Relaxed structures: Mg2SnSiN4

One point defect at a time was put into Mg2SnSiN4: N vacancy (site 1 of 4); Mg interstitial. The perfect cell has 32 atoms. Its lattice was held, and the atoms relaxed.

Mg2SnSiN4 (Pc), relaxed in r2SCAN:
{"group": "Pc", "cell": {"a": 5.237, "b": 6.725, "c": 5.543, "beta": 90.01}, "sites": [["Mg", "2a", 0.0059, 0.1149, 0.9122], ["Mg", "2a", 0.5058, 0.3618, 0.0788], ["N", "2a", 0.1067, 0.372, 0.0777], ["N", "2a", 0.1672, 0.1214, 0.58], ["N", "2a", 0.6031, 0.0849, 0.8855], ["N", "2a", 0.6079, 0.343, 0.4577], ["Si", "2a", 0.4994, 0.1144, 0.578], ["Sn", "2a", 0.0021, 0.3635, 0.4302]]}

A neutral N vacancy (site 1 of 4) in Mg2SnSiN4 (Pc), 32-atom cell, spin-polarized, relaxed in r2SCAN:
31
Lattice="-5.2377 0 5.5441 5.2364 0 5.5428 5.237 6.7251 -0.0007" pbc="T T T"
N -0.908 0.81 2.309
N 4.624 4.227 2.341
Mg 2.566 4.26 2.253
Si 2.632 0.773 2.378
N 2.062 2.32 3.02
Sn -0.01 2.429 3.161
Mg 5.17 5.951 3.255
N 7.301 6.142 3.386
Mg -2.668 2.39 5.091
N -0.588 2.506 5.107
Mg 2.615 2.479 5.085
N 4.708 2.514 5.117
N 4.294 5.904 5.099
Si 7.866 5.972 5.058
Si 2.548 5.905 5.257
N 7.288 4.434 5.727
Sn -0.017 4.273 5.94
Sn 5.227 4.299 5.933
N 2.062 4.35 5.949
N 2.089 0.656 6.011
Mg -0.05 0.775 6.019
Mg 5.206 0.771 6.026
N -3.172 0.584 6.251
Si 2.584 0.766 7.726
N -0.86 0.806 7.894
N 4.766 4.255 7.917
Mg 2.646 4.279 7.967
N 2.044 2.26 8.541
Sn -0.016 2.46 8.697
Mg 5.353 5.993 8.834
N 4.372 5.904 10.626

A neutral N vacancy (site 1 of 4) in Mg2SnSiN4 (Pc), 32-atom cell, spin-polarized, relaxed in PBEsol:
31
Lattice="-5.2418 0 5.5441 5.2418 0 5.5441 5.2418 6.7352 0" pbc="T T T"
N -0.913 0.807 2.315
N 4.627 4.236 2.343
Mg 2.566 4.26 2.252
Si 2.634 0.776 2.379
N 2.065 2.327 3.02
Sn -0.01 2.434 3.16
Mg 5.184 5.959 3.256
N 7.307 6.152 3.386
Mg -2.672 2.394 5.093
N -0.588 2.507 5.11
Mg 2.615 2.483 5.087
N 4.71 2.516 5.122
N 4.299 5.913 5.097
Si 7.874 5.979 5.061
Si 2.551 5.917 5.252
N 7.298 4.435 5.726
Sn -0.017 4.278 5.939
Sn 5.232 4.305 5.934
N 2.064 4.357 5.941
N 2.089 0.654 6.016
Mg -0.045 0.774 6.019
Mg 5.212 0.771 6.03
N -3.176 0.586 6.247
Si 2.584 0.77 7.732
N -0.857 0.806 7.895
N 4.77 4.266 7.922
Mg 2.648 4.289 7.971
N 2.047 2.268 8.542
Sn -0.016 2.466 8.698
Mg 5.368 6.003 8.834
N 4.381 5.913 10.627

A neutral Mg interstitial in Mg2SnSiN4 (Pc), 32-atom cell, relaxed in r2SCAN:
33
Lattice="-5.2377 0 5.5441 5.2364 0 5.5428 5.237 6.7251 -0.0007" pbc="T T T"
Mg 2.364 4.337 1.645
Si 2.593 0.898 2.232
N -0.894 0.846 2.261
N 4.62 4.226 2.303
N 2.066 2.493 2.852
Sn -0.014 2.507 3.064
Mg 5.204 6.005 3.188
N 2.067 6.046 3.313
N 7.271 6.309 3.302
Mg 3.229 4.127 3.939
Mg -2.432 2.349 4.877
N 4.273 2.635 4.944
Si 8.06 5.99 4.881
N 4.165 5.808 4.985
N -0.174 2.36 5.08
Si 2.437 6.065 5.127
Mg 2.113 2.263 5.281
N 8.077 4.301 5.265
N 1.877 4.5 5.716
Sn -0.258 4.353 5.773
Mg -0.045 0.555 5.936
Mg 5.134 1.024 5.937
Sn 5.18 4.253 6.005
N 2.069 0.325 6.142
N -3.225 0.743 6.078
N -0.925 0.818 7.714
Si 2.614 0.661 7.802
N 4.372 4.205 7.947
Mg 2.385 4.302 7.879
N 1.979 2.19 8.426
Sn -0.051 2.375 8.625
Mg 5.195 5.937 8.632
N 4.541 6.211 10.465

A neutral Mg interstitial in Mg2SnSiN4 (Pc), 32-atom cell, relaxed in PBEsol:
33
Lattice="-5.2418 0 5.5441 5.2418 0 5.5441 5.2418 6.7352 0" pbc="T T T"
Mg 2.374 4.35 1.646
Si 2.593 0.905 2.235
N -0.894 0.85 2.263
N 4.616 4.232 2.302
N 2.071 2.505 2.852
Sn -0.01 2.515 3.064
Mg 5.208 6.012 3.188
N 2.068 6.055 3.318
N 7.274 6.32 3.3
Mg 3.226 4.128 3.947
Mg -2.433 2.344 4.876
N 4.274 2.635 4.946
Si 8.063 5.999 4.879
N 4.167 5.816 4.985
N -0.173 2.363 5.085
Si 2.434 6.076 5.132
Mg 2.115 2.264 5.301
N 8.074 4.301 5.254
N 1.88 4.503 5.724
Sn -0.256 4.358 5.772
Mg -0.045 0.551 5.935
Mg 5.143 1.03 5.939
Sn 5.2 4.257 5.99
N 2.066 0.316 6.147
N -3.233 0.75 6.08
N -0.924 0.818 7.715
Si 2.616 0.661 7.807
N 4.39 4.214 7.937
Mg 2.394 4.311 7.884
N 1.984 2.2 8.42
Sn -0.05 2.38 8.623
Mg 5.207 5.946 8.631
N 4.546 6.22 10.469
